Relaxed structures: GeBiSbTe4

One point defect at a time was put into GeBiSbTe4: Sb-on-Ge antisite (6-fold site); Sb-on-Bi antisite (site 1 of 2); Sb interstitial. The perfect cell has 28 atoms. Its lattice was held, and the atoms relaxed.

A neutral Sb-on-Ge antisite (6-fold site) in GeBiSbTe4 (P2), 28-atom cell, relaxed in r2SCAN:
28
Lattice="4.9568 0 6.9519 0 9.2279 0 -9.8061 0 7.0307" pbc="T T T"
Ge 0 0.385 0
Sb 0 4.657 0
Te 1.174 6.871 1.793
Te -2.286 8.941 1.836
Bi 2.478 0.091 3.476
Bi -4.903 0.245 3.515
Bi -1.21 2.562 3.522
Ge -4.903 4.861 3.515
Sb 2.478 4.943 3.476
Te -3.643 6.76 5.134
Te -0.116 8.868 5.194
Te -7.243 4.377 5.336
Te -3.713 2.196 5.434
Te 3.686 2.254 5.372
Te 0.159 4.394 5.414
Ge -2.425 0.294 6.991
Sb -2.425 4.887 6.991
Sb -6.12 7.191 6.973
Sb 1.271 7.191 7.01
Te -1.137 2.196 8.549
Te -8.536 2.254 8.611
Te -5.008 4.394 8.568
Te 2.393 4.377 8.647
Te -1.206 6.76 8.849
Te -4.733 8.868 8.788
Bi -3.639 2.562 10.461
Te -2.564 8.941 12.147
Te -6.023 6.871 12.189

A neutral Sb-on-Ge antisite (6-fold site) in GeBiSbTe4 (P2), 28-atom cell, relaxed in PBEsol:
28
Lattice="4.9092 0 6.8884 0 8.876 0 -9.6396 0 6.9149" pbc="T T T"
Ge 0 0.258 0
Sb 0 4.557 0
Te 1.121 6.671 1.772
Te -2.189 8.562 1.866
Bi 2.455 0.144 3.444
Sb 2.455 4.665 3.444
Bi -4.82 0.189 3.457
Bi -1.202 2.406 3.463
Ge -4.82 4.674 3.457
Te -0.171 8.521 5.044
Te -3.546 6.597 5.069
Te -7.057 4.23 5.317
Te -3.674 2.215 5.364
Te 3.613 2.207 5.35
Te 0.232 4.168 5.419
Ge -2.365 0.27 6.902
Sb -2.365 4.632 6.902
Sb -5.986 6.862 6.882
Sb 1.256 6.862 6.921
Te -1.057 2.215 8.44
Te -4.962 4.168 8.384
Te -8.344 2.207 8.453
Te 2.327 4.23 8.486
Te -1.184 6.597 8.735
Te -4.559 8.521 8.759
Bi -3.528 2.406 10.34
Te -2.541 8.562 11.937
Te -5.851 6.671 12.031

A neutral Sb-on-Bi antisite (site 1 of 2) in GeBiSbTe4 (P2), 28-atom cell, relaxed in r2SCAN:
28
Lattice="4.9568 0 6.9519 0 9.2279 0 -9.8061 0 7.0307" pbc="T T T"
Ge 0 0.244 0
Sb 0 4.884 0
Te 1.205 6.768 1.842
Te -2.304 8.89 1.832
Bi -4.903 0.245 3.515
Sb 2.478 0.25 3.476
Bi -1.207 2.607 3.495
Ge -4.903 4.883 3.515
Ge 2.478 4.892 3.476
Te -3.628 6.755 5.145
Te -0.079 8.953 5.161
Te 0.162 4.422 5.335
Te 3.639 2.121 5.352
Te -3.703 2.193 5.42
Te -7.218 4.397 5.391
Ge -2.425 0.299 6.991
Sb -2.425 4.879 6.991
Sb -6.12 7.201 7.025
Sb 1.27 7.201 6.957
Te -8.489 2.121 8.631
Te -1.146 2.193 8.563
Te -5.011 4.422 8.648
Te 2.369 4.397 8.591
Te -1.221 6.755 8.837
Te -4.77 8.953 8.821
Bi -3.643 2.607 10.487
Te -6.054 6.768 12.14
Te -2.545 8.89 12.151

A neutral Sb-on-Bi antisite (site 1 of 2) in GeBiSbTe4 (P2), 28-atom cell, relaxed in PBEsol:
28
Lattice="4.9092 0 6.8884 0 8.876 0 -9.6396 0 6.9149" pbc="T T T"
Ge 0 0.229 0
Sb 0 4.646 0
Te 1.178 6.593 1.835
Te -2.19 8.519 1.881
Sb 2.455 0.204 3.444
Bi -1.177 2.441 3.449
Ge 2.455 4.681 3.444
Bi -4.82 0.217 3.457
Ge -4.82 4.676 3.457
Te -0.122 8.577 5.033
Te -3.528 6.58 5.061
Te 3.572 2.139 5.324
Te 0.232 4.229 5.328
Te -3.671 2.194 5.371
Te -7.037 4.204 5.363
Ge -2.365 0.256 6.902
Sb -2.365 4.656 6.902
Sb -6.01 6.874 6.911
Sb 1.28 6.874 6.892
Te -1.06 2.194 8.433
Te 2.307 4.204 8.44
Te -8.302 2.139 8.48
Te -4.962 4.229 8.475
Te -1.203 6.58 8.742
Te -4.608 8.577 8.77
Bi -3.553 2.441 10.355
Te -2.541 8.519 11.922
Te -5.908 6.593 11.968

A neutral Sb interstitial in GeBiSbTe4 (P2), 28-atom cell, relaxed in r2SCAN:
29
Lattice="4.9568 0 6.9519 0 9.2279 0 -9.8061 0 7.0307" pbc="T T T"
Te 1.194 6.709 1.751
Te -2.25 8.83 1.811
Bi -4.741 0.067 3.498
Bi 2.316 0.067 3.493
Bi -1.212 2.452 3.496
Ge -4.928 4.88 3.658
Te 3.619 6.82 5.108
Te -3.619 6.709 5.24
Te -0.175 8.83 5.18
Te 3.616 2.179 5.278
Te 0.175 4.319 5.313
Te -7.291 4.662 5.253
Te -3.65 2.273 5.481
Ge 4.882 0.363 6.892
Sb -2.208 4.623 6.852
Sb -6.115 6.836 7.011
Sb 1.266 7.146 6.972
Ge -2.35 0.363 7.051
Sb 4.741 4.623 7.091
Te -8.58 2.273 8.541
Te 2.357 4.319 8.63
Te -1.084 2.179 8.665
Te -4.798 9.131 8.723
Te -4.94 4.662 8.769
Te -1.087 6.82 8.835
Ge -7.303 4.88 10.364
Bi -3.637 2.281 10.487
Sb -3.637 6.941 10.487
Te -2.476 9.131 12.251

A neutral Sb interstitial in GeBiSbTe4 (P2), 28-atom cell, relaxed in PBEsol:
29
Lattice="4.9092 0 6.8884 0 8.876 0 -9.6396 0 6.9149" pbc="T T T"
Te 1.159 6.563 1.765
Te -2.131 8.469 1.874
Ge 2.378 4.615 3.335
Bi -4.682 0.085 3.443
Bi 2.317 0.085 3.459
Bi -1.183 2.354 3.451
Ge -4.743 4.615 3.566
Te -0.234 8.469 5.028
Te -3.524 6.563 5.137
Te 3.612 6.583 5.099
Te -7.168 4.406 5.214
Te 3.57 2.191 5.282
Te 0.293 4.148 5.318
Te -3.648 2.227 5.383
Sb -2.207 4.475 6.812
Ge -2.279 0.268 6.939
Ge 4.823 0.268 6.851
Sb -6.002 6.602 6.908
Sb 1.272 6.837 6.895
Sb 4.751 4.475 6.978
Te -8.356 2.227 8.433
Te -1.026 2.191 8.508
Te 2.251 4.148 8.472
Te -4.837 4.406 8.602
Te -4.703 8.779 8.581
Te -1.068 6.583 8.691
Bi -3.548 2.196 10.352
Sb -3.548 6.597 10.352
Te -2.392 8.779 12.124
